Cubic MnRuPdAl from first principles

This crystal was built from MnRuNiAl (F-43m) by replacing Ni by Pd.

Method
PBEsol: plane-wave DFT (our DFT code), gave the structure
HSE06: hybrid DFT (our DFT code), relaxed for itself
r2SCAN+SOC: meta-GGA DFT (VASP), at the PBEsol geometry
PET-OMat-S: machine-learned potential, relaxed for itself

Computing times, on virtual CPUs of a shared AMD EPYC server
Method | k-points | One run
PBEsol (our DFT code) | 10×10×10 | 24 s on 1 CPU
mBEEF (VASP) | 10×10×10 | not given
r2SCAN+SOC (VASP) | 10×10×10 | not given
HSE06 (our DFT code) | 8×8×8 | 60 s on 4 CPUs
RPA@PBEsol (VASP) | n/a | not given
PET-OMat-S | n/a | under 1 s on 1 CPU
PBEsol+DMFT (w2dynamics) | 18×18×18 | not given
One run is the wall time to compute the 4-atom cell from scratch, at fixed geometry with those k-points, plus any analysis of its bands, orbitals and charges, which differs between methods. The RPA's time for a cell covers about twenty starts of its program, on the primitive cell and several k-meshes, which count as one run. DMFT's k-points and times are for primitive cells, which can have fewer atoms, and one run covers its bands and all the iterations of its loop.

The formation energy's elemental references include antiferromagnetic fcc Mn. HSE06 tends to make a metal's bands too wide and its moments too large, so a GGA is often nearer to measurement. The density of states is a broadened average over interpolated bands, and can be 20% or more from the value at the Fermi level itself. Bulk MnRuPdAl was computed with parallel spins. At its relaxed geometry under PBEsol, the lower of two antiparallel starts ends about 40 meV per magnetic atom lower, so the moment, gap and stability given are not the ground state's.

Structure
The crystal is cubic, F-43m (No. 216), with a = 5.998 Å. Its sites are Al 4b (0, 0, 1/2); Mn 4a (0, 0, 0); Pd 4c (1/4, 1/4, 1/4); Ru 4d (1/4, 1/4, 3/4).

Stability
At 0 K, PBEsol finds no imaginary vibration at the zone centre. The RPA's numerical error is about 5 meV per atom in a crystal with a clear gap and 15 in one without (40 in a magnetic metal), or at times three times that, so it doesn't resolve smaller differences. Its formation energies count from magnetic elements whose own energies can be 0.1 to 0.2 eV per atom off. In RPA@PBEsol (VASP), at the PBEsol geometry and so with some strain energy, this crystal's formation energy from the elements is −0.523 eV/atom.

Properties
Property | PBEsol | HSE06 | r2SCAN+SOC | PET-OMat-S
Formation energy (eV/atom) | −0.402 | −0.679 | n/a | −0.452
Spin moment per atom (μB) | 1.00 | 1.15 | 1.04 | n/a
Volume per atom (Å³) | 13.49 | 14.04 | n/a | 13.98
Bulk modulus (GPa) | 201 | 173 | n/a | 176
Density of states at E_F (states/eV per atom) | 0.56 | 0.39 | 0.46 | n/a
Shear modulus (GPa) | 97 | 90 | n/a | 85
Debye temperature from elasticity (K) | 461 | 446 | n/a | 434

It has no band gap in PBEsol, and the states at the Fermi level are mainly Ru d and Mn d. It has none in HSE06 either. r2SCAN in our DFT code has no result, as its electronic state failed the program's own checks. Dynamical mean-field theory (PBEsol+DMFT in w2dynamics; U = 6 eV and J = 0.76 eV on Mn d; U = 5.1 eV and J = 0.7 eV on Pd d; U = 4.7 eV and J = 0.62 eV on Ru d) describes the paramagnet at 600 K. Such results depend on U and J. The paramagnet is a bad metal, in which d electrons of Mn scatter too strongly to form quasiparticles, so it has no mass enhancement. It has unscreened d moments of up to 3.7 μB.